Crystal record: RbTl2InBr4 (P2/m)

The starting structure is a calculated one from the Alexandria database (agm004775829).

r2SCAN: meta-GGA DFT (our DFT code), gave the structure
HSE06: hybrid DFT (our DFT code), at the r2SCAN geometry
PBEsol: plane-wave DFT (our DFT code), relaxed for itself
PET-MAD-S 1.6: machine-learned potential, relaxed for itself

Computing times, on virtual CPUs of a shared Intel Xeon server
Method | k-points | One run
r2SCAN (our DFT code) | 4×6×4 | 1.9 min on 2 CPUs
PBEsol (our DFT code) | 4×6×4 | 2.1 min on 1 CPU
r2SCAN+SOC (our DFT code) | 4×6×4 | 3.2 min on 2 CPUs
HSE06 (our DFT code) | 2×3×2 | 2 min on 1 CPU
DD-r2SCANH (VASP) | 2×3×2 | not given
PET-MAD-S 1.6 | n/a | under 1 s on 1 CPU
One run is the wall time to compute the 8-atom cell from scratch, at fixed geometry with those k-points, plus any analysis of its bands, orbitals and charges, which differs between methods. One run of DD-r2SCANH (VASP) leaves out the run for its permittivity.

Spin-orbit coupling is left out of the properties listed below, though the crystal holds Tl. The formation energy's elemental references include the Br2 molecule.

Property | r2SCAN | HSE06 | PBEsol | PET-MAD-S 1.6
Band gap (eV) | 2.30 | 2.67 | 1.72 | n/a
Formation energy (eV/atom) | −1.249 | n/a | −1.075 | −1.262
Volume per atom (Å³) | 38.10 | n/a | 36.13 | 37.96
Bulk modulus (GPa) | n/a | n/a | 19 | 17
Mean electronic permittivity | 4.09 | n/a | 4.73 | n/a
Shear modulus (GPa) | n/a | n/a | 7 | 6
Debye temperature from elasticity (K) | n/a | n/a | 116 | 108

In r2SCAN the gap is direct; the valence edge is mainly Br p and In s; the conduction edge is mainly Tl p and In p. The hybrid DD-r2SCANH in the program VASP disagrees on the band gap, giving 3.49 eV.

At 0 K, r2SCAN finds a vibration that is very soft or unstable.

Monoclinic, P2/m (No. 10), with a = 8.238 Å, b = 4.761 Å, c = 8.240 Å, β = 109.5°
Br 2m (0.747, 0, 0.250), 2n (0.255, 1/2, 0.254)
Rb 1a (0, 0, 0)
In 1e (1/2, 1/2, 0)
Tl 1f (0, 1/2, 1/2), 1g (1/2, 0, 1/2)

Rb has 6 Br at 3.39 to 3.40 Å; Tl has 6 Br at 3.34 to 3.38 Å; In has 6 Br at 3.35 to 3.36 Å.